HfPd5 (F-43m)

HfPd5 was derived from HfNi5 (F-43m) by replacing Ni by Pd.

VASP relaxed the cell in PBE, with PBE PAW potentials (Pd, Hf_pv), a 450 eV cutoff, Gaussian smearing of 0.1 eV. A copy was also relaxed with the machine-learned potential SevenNet-0.

Computing times, on virtual CPUs of a shared server
Method | k-points | One run
PBE (VASP) | 10×10×10 | 1.7 min on 1 CPU
SevenNet-0 | n/a | under 1 s on 1 CPU
One run is the wall time to compute the 6-atom cell from scratch, at fixed geometry with those k-points, plus any analysis of its bands, orbitals and charges, which differs between methods.

A machine-learned potential finds that this structure, once disturbed, distorts and gains at least 194 meV per atom. The density of states is a broadened average over interpolated bands, and can be 20% or more from the value at the Fermi level itself.

Property | Method and value
Formation energy (eV/atom) | PBE gives −0.398, SevenNet-0 gives −0.461
Volume per atom (Å³) | PBE gives 16.46, SevenNet-0 gives 16.52
Bulk modulus (GPa) | SevenNet-0 gives 150
Density of states at E_F (states/eV per atom) | PBE gives 0.71

It has no band gap in PBE, and the states at the Fermi level are mainly Pd d.

At 0 K, SevenNet-0 finds it unstable, with imaginary vibration at the zone centre (down to 61i cm⁻¹).

The crystal is cubic (F-43m). Its primitive cell in extended XYZ format, in Å:
6
Lattice="0 3.6688 3.6688 3.6688 0 3.6688 3.6688 3.6688 0" pbc="T T T"
Pd 2.753 0.915 2.753
Pd 2.753 2.753 0.915
Pd 5.503 5.503 5.503
Pd 0.915 2.753 2.753
Pd 0.915 0.915 0.915
Hf 3.669 3.669 3.669